Relaxed structures: Ge2Si3

Films of Ge2Si3 with (001) faces were cut to different thicknesses. Hydrogen caps every broken bond. Indices refer to the conventional cell of the ordered crystal (C2/c). On the cubic axes of the simpler crystal in which Si and Ge aren't told apart, (001) is of the type {210}. The in-plane lattice was held at the bulk's, and all atoms relaxed.

Ge2Si3 (C2/c), relaxed in HSE06 (VASP):
{"group": "C2/c", "cell": {"a": 12.344, "b": 5.52, "c": 8.731, "beta": 134.97}, "sites": [["Ge", "8f", 0.1984, 0.38, 0.0502], ["Si", "4e", 0, 0.3654, 0.25], ["Si", "8f", 0.0969, 0.1248, 0.1471]]}

Ge2Si3 (C2/c), relaxed in PBEsol (GPAW):
{"group": "C2/c", "cell": {"a": 12.364, "b": 5.532, "c": 8.744, "beta": 134.96}, "sites": [["Ge", "8f", 0.1984, 0.3801, 0.0501], ["Si", "4e", 0, 0.365, 0.25], ["Si", "8f", 0.0967, 0.1248, 0.1469]]}

Ge2Si3 (C2/c), relaxed in r2SCAN (VASP):
{"group": "C2/c", "cell": {"a": 12.347, "b": 5.524, "c": 8.732, "beta": 134.97}, "sites": [["Ge", "8f", 0.1984, 0.3799, 0.0502], ["Si", "4e", 0, 0.3658, 0.25], ["Si", "8f", 0.0969, 0.1248, 0.1472]]}

The (001) surface of Ge2Si3 (C2/c), 6.2 Å film, hydrogen-capped, relaxed in HSE06 (VASP):
18
Lattice="6.7617 0.0018 0 -2.2549 5.039 0 0 0 20.9748" pbc="T T F"
H 4.235 1.297 6.776
H -1.578 3.565 6.854
H 1.548 3.895 7.185
Ge 4.421 2.527 7.674
H 1.111 0.418 7.811
Si 2.255 3.271 8.338
Si 1.108 1.343 8.977
Si 5.655 1.778 9.583
Ge 2.293 4.781 10.184
Ge 2.221 0.262 10.791
Si -1.141 3.266 11.392
Si 3.406 3.701 11.998
Si 2.259 1.773 12.637
H 3.402 4.625 13.164
Ge 0.093 2.516 13.3
H 2.966 1.149 13.79
H 6.091 1.479 14.12
H 0.278 3.747 14.199

The (001) surface of Ge2Si3 (C2/c), 6.2 Å film, hydrogen-capped, relaxed in PBEsol (GPAW):
18
Lattice="6.7725 0.0002 0 -2.2596 5.0496 0 0 0 20.9748" pbc="T T F"
H 4.244 1.288 6.763
H -1.559 3.601 6.864
H 1.545 3.928 7.172
Ge 4.428 2.537 7.683
H 1.106 0.399 7.79
Si 2.255 3.283 8.336
Si 1.107 1.345 8.966
Si 5.664 1.777 9.586
Ge 2.294 4.789 10.191
Ge 2.226 0.264 10.784
Si -1.145 3.276 11.389
Si 3.412 3.707 12.008
Si 2.264 1.77 12.639
H 3.414 4.654 13.184
Ge 0.092 2.516 13.292
H 2.975 1.125 13.803
H 6.078 1.452 14.11
H 0.275 3.765 14.212

The (001) surface of Ge2Si3 (C2/c), 6.2 Å film, hydrogen-capped, relaxed in r2SCAN (VASP):
18
Lattice="6.7634 0.0004 0 -2.2565 5.0426 0 0 0 20.9748" pbc="T T F"
H 4.225 1.294 6.79
H -1.577 3.552 6.85
H 1.546 3.895 7.188
Ge 4.419 2.527 7.683
H 1.116 0.422 7.807
Si 2.255 3.275 8.343
Si 1.11 1.342 8.977
Si 5.657 1.776 9.584
Ge 2.291 4.785 10.186
Ge 2.222 0.261 10.789
Si -1.143 3.27 11.39
Si 3.404 3.704 11.998
Si 2.259 1.771 12.632
H 3.398 4.624 13.167
Ge 0.094 2.519 13.292
H 2.968 1.151 13.786
H 6.091 1.494 14.125
H 0.288 3.752 14.185

The (001) surface of Ge2Si3 (C2/c), 9.3 Å film, hydrogen-capped, relaxed in HSE06 (VASP):
23
Lattice="6.7617 0.0018 0 -2.2549 5.039 0 0 0 24.069" pbc="T T F"
H 4.2 1.362 6.759
H -1.616 3.633 6.84
H 1.508 3.952 7.192
Ge 4.388 2.59 7.66
H 1.086 0.472 7.843
Si 2.227 3.331 8.341
Si 1.079 1.409 9
Si 5.618 1.854 9.575
Ge 2.269 4.848 10.184
Ge 2.208 0.335 10.817
Si -1.179 3.338 11.392
Si 3.373 3.807 12.034
Si 2.25 1.848 12.677
Ge -0.023 2.361 13.252
Ge 5.588 0.285 13.885
Si 3.334 0.832 14.494
Si -0.072 3.918 15.069
Si 4.493 4.345 15.728
H 0.623 3.289 16.226
Ge 3.604 2.24 16.409
H 0.001 0.253 16.877
H 2.321 2.371 17.229
H 4.646 1.562 17.31

The (001) surface of Ge2Si3 (C2/c), 9.3 Å film, hydrogen-capped, relaxed in PBEsol (GPAW):
23
Lattice="6.7725 0.0002 0 -2.2596 5.0496 0 0 0 24.069" pbc="T T F"
H 4.215 1.353 6.745
H -1.595 3.67 6.848
H 1.506 3.977 7.171
Ge 4.399 2.601 7.666
H 1.081 0.45 7.82
Si 2.227 3.34 8.333
Si 1.081 1.409 8.987
Si 5.63 1.854 9.578
Ge 2.27 4.856 10.185
Ge 2.211 0.335 10.812
Si -1.18 3.344 11.393
Si 3.38 3.809 12.034
Si 2.252 1.85 12.676
Ge -0.023 2.365 13.257
Ge 5.599 0.285 13.884
Si 3.339 0.829 14.491
Si -0.071 3.924 15.082
Si 4.498 4.356 15.736
H 0.644 3.285 16.249
Ge 3.602 2.245 16.403
H -0.009 0.269 16.898
H 2.285 2.376 17.221
H 4.654 1.55 17.323

The (001) surface of Ge2Si3 (C2/c), 9.3 Å film, hydrogen-capped, relaxed in r2SCAN (VASP):
23
Lattice="6.7634 0.0004 0 -2.2565 5.0426 0 0 0 24.069" pbc="T T F"
H 4.193 1.362 6.773
H -1.614 3.624 6.836
H 1.507 3.952 7.193
Ge 4.388 2.593 7.668
H 1.092 0.476 7.839
Si 2.227 3.336 8.344
Si 1.082 1.41 8.998
Si 5.622 1.854 9.577
Ge 2.268 4.854 10.185
Ge 2.209 0.336 10.816
Si -1.18 3.342 11.393
Si 3.372 3.811 12.034
Si 2.248 1.85 12.676
Ge -0.024 2.363 13.252
Ge 5.587 0.287 13.884
Si 3.333 0.83 14.492
Si -0.075 3.918 15.071
Si 4.49 4.349 15.725
H 0.615 3.289 16.23
Ge 3.603 2.242 16.401
H 0.003 0.253 16.876
H 2.328 2.361 17.233
H 4.652 1.567 17.296

The (001) surface of Ge2Si3 (C2/c), 12.4 Å film, hydrogen-capped, relaxed in HSE06 (VASP):
28
Lattice="6.7617 0.0018 0 -2.2549 5.039 0 0 0 27.1631" pbc="T T F"
H 4.231 1.294 6.768
H -1.581 3.563 6.849
H 1.545 3.897 7.202
Ge 4.42 2.523 7.668
H 1.107 0.417 7.829
Si 2.26 3.267 8.348
Si 1.107 1.345 8.994
Si 5.648 1.786 9.584
Ge 2.303 4.78 10.196
Ge 2.236 0.268 10.808
Si -1.149 3.275 11.398
Si 3.406 3.738 12.05
Si 2.281 1.771 12.671
Ge 0.012 2.3 13.26
Ge 5.632 0.225 13.903
Si 3.363 0.755 14.492
Si -0.016 3.826 15.113
Si 4.538 4.29 15.765
Ge 3.408 2.258 16.356
Ge 1.087 2.785 16.967
Si -0.004 0.74 17.579
Si 4.537 1.181 18.169
Si 1.13 4.297 18.815
H 4.537 2.109 19.334
Ge 1.224 0.003 19.495
H 1.844 3.668 19.962
H 4.971 4.002 20.314
H 1.414 1.232 20.395

The (001) surface of Ge2Si3 (C2/c), 12.4 Å film, hydrogen-capped, relaxed in PBEsol (GPAW):
28
Lattice="6.7725 0.0002 0 -2.2596 5.0496 0 0 0 27.1631" pbc="T T F"
H 4.249 1.29 6.746
H -1.559 3.606 6.857
H 1.542 3.925 7.177
Ge 4.431 2.536 7.67
H 1.104 0.396 7.807
Si 2.261 3.278 8.337
Si 1.109 1.347 8.98
Si 5.661 1.789 9.583
Ge 2.305 4.789 10.193
Ge 2.241 0.27 10.801
Si -1.15 3.283 11.395
Si 3.412 3.743 12.048
Si 2.285 1.775 12.671
Ge 0.012 2.304 13.26
Ge 5.641 0.225 13.903
Si 3.368 0.755 14.492
Si -0.019 3.836 15.115
Si 4.543 4.296 15.768
Ge 3.411 2.259 16.362
Ge 1.089 2.79 16.97
Si -0.008 0.741 17.58
Si 4.543 1.182 18.183
Si 1.132 4.301 18.826
H 4.549 2.134 19.356
Ge -1.038 5.043 19.493
H 1.851 3.654 19.986
H 4.952 3.973 20.307
H 1.404 1.239 20.417

The (001) surface of Ge2Si3 (C2/c), 12.4 Å film, hydrogen-capped, relaxed in r2SCAN (VASP):
28
Lattice="6.7634 0.0004 0 -2.2565 5.0426 0 0 0 27.1631" pbc="T T F"
H 4.229 1.296 6.777
H -1.576 3.557 6.847
H 1.546 3.895 7.199
Ge 4.423 2.526 7.675
H 1.115 0.42 7.826
Si 2.262 3.271 8.348
Si 1.113 1.345 8.993
Si 5.655 1.787 9.584
Ge 2.304 4.785 10.193
Ge 2.24 0.267 10.806
Si -1.147 3.278 11.399
Si 3.406 3.742 12.048
Si 2.282 1.772 12.67
Ge 0.012 2.301 13.26
Ge 5.633 0.225 13.903
Si 3.364 0.754 14.493
Si -0.017 3.826 15.115
Si 4.536 4.29 15.764
Ge 3.405 2.259 16.357
Ge 1.085 2.784 16.97
Si -0.009 0.74 17.579
Si 4.533 1.181 18.17
Si 1.127 4.297 18.816
H 4.53 2.106 19.337
Ge 1.222 0 19.488
H 1.843 3.674 19.964
H 4.965 4.012 20.317
H 1.416 1.23 20.386

The (001) surface of Ge2Si3 (C2/c), 15.5 Å film, hydrogen-capped, relaxed in HSE06 (VASP):
33
Lattice="6.7617 0.0018 0 -2.2549 5.039 0 0 0 30.2573" pbc="T T F"
H 4.215 1.341 6.771
H -1.599 3.611 6.858
H 1.527 3.94 7.199
Ge 4.401 2.569 7.673
H 1.086 0.461 7.834
Si 2.239 3.313 8.348
Si 1.087 1.392 8.997
Si 5.629 1.832 9.59
Ge 2.281 4.825 10.196
Ge 2.215 0.315 10.811
Si -1.168 3.322 11.403
Si 3.385 3.782 12.049
Si 2.26 1.817 12.677
Ge -0.008 2.35 13.268
Ge 5.611 0.271 13.898
Si 3.345 0.798 14.496
Si -0.036 3.874 15.129
Si 4.512 4.344 15.762
Ge 3.395 2.304 16.36
Ge 1.082 2.837 16.989
Si -0.032 0.791 17.581
Si 4.515 1.264 18.208
Si 1.13 4.35 18.854
Ge -1.137 4.863 19.447
Ge 4.473 2.781 20.061
Si 2.219 3.33 20.668
Si 1.067 1.383 21.26
Si 5.628 1.805 21.91
H 1.761 0.763 22.423
Ge 2.488 4.737 22.584
H -1.126 2.753 23.059
H 1.201 4.865 23.4
H 3.527 4.057 23.487

The (001) surface of Ge2Si3 (C2/c), 15.5 Å film, hydrogen-capped, relaxed in PBEsol (GPAW):
33
Lattice="6.7725 0.0002 0 -2.2596 5.0496 0 0 0 30.2573" pbc="T T F"
H 4.235 1.335 6.749
H -1.573 3.651 6.858
H 1.528 3.969 7.172
Ge 4.416 2.582 7.672
H 1.088 0.442 7.807
Si 2.244 3.325 8.334
Si 1.093 1.394 8.98
Si 5.645 1.835 9.585
Ge 2.287 4.835 10.19
Ge 2.224 0.317 10.801
Si -1.165 3.33 11.397
Si 3.394 3.787 12.044
Si 2.267 1.821 12.673
Ge -0.006 2.354 13.267
Ge 5.622 0.271 13.895
Si 3.351 0.797 14.493
Si -0.037 3.883 15.129
Si 4.519 4.35 15.764
Ge 3.397 2.306 16.362
Ge 1.082 2.84 16.991
Si -0.035 0.791 17.584
Si 4.52 1.26 18.214
Si 1.127 4.356 18.86
Ge -1.145 4.87 19.456
Ge 4.477 2.784 20.067
Si 2.216 3.33 20.672
Si 1.065 1.381 21.278
Si 5.631 1.81 21.923
H 1.779 0.751 22.45
Ge 2.478 4.746 22.585
H -1.144 2.773 23.085
H 1.158 4.874 23.4
H 3.528 4.049 23.508

The (001) surface of Ge2Si3 (C2/c), 15.5 Å film, hydrogen-capped, relaxed in r2SCAN (VASP):
33
Lattice="6.7634 0.0004 0 -2.2565 5.0426 0 0 0 30.2573" pbc="T T F"
H 4.209 1.344 6.784
H -1.596 3.604 6.853
H 1.526 3.941 7.2
Ge 4.402 2.574 7.682
H 1.096 0.467 7.829
Si 2.24 3.319 8.351
Si 1.092 1.392 8.996
Si 5.635 1.832 9.59
Ge 2.282 4.832 10.197
Ge 2.218 0.315 10.811
Si -1.166 3.325 11.404
Si 3.386 3.787 12.048
Si 2.261 1.819 12.676
Ge -0.007 2.35 13.269
Ge 5.613 0.271 13.898
Si 3.347 0.797 14.495
Si -0.036 3.875 15.129
Si 4.512 4.345 15.762
Ge 3.394 2.304 16.36
Ge 1.082 2.837 16.988
Si -0.033 0.792 17.581
Si 4.513 1.265 18.21
Si 1.127 4.351 18.853
Ge -1.14 4.865 19.446
Ge 4.47 2.784 20.06
Si 2.215 3.328 20.667
Si 1.064 1.38 21.262
Si 5.625 1.808 21.906
H 1.751 0.76 22.428
Ge 2.484 4.742 22.575
H -1.126 2.754 23.057
H 1.206 4.857 23.404
H 3.53 4.066 23.473
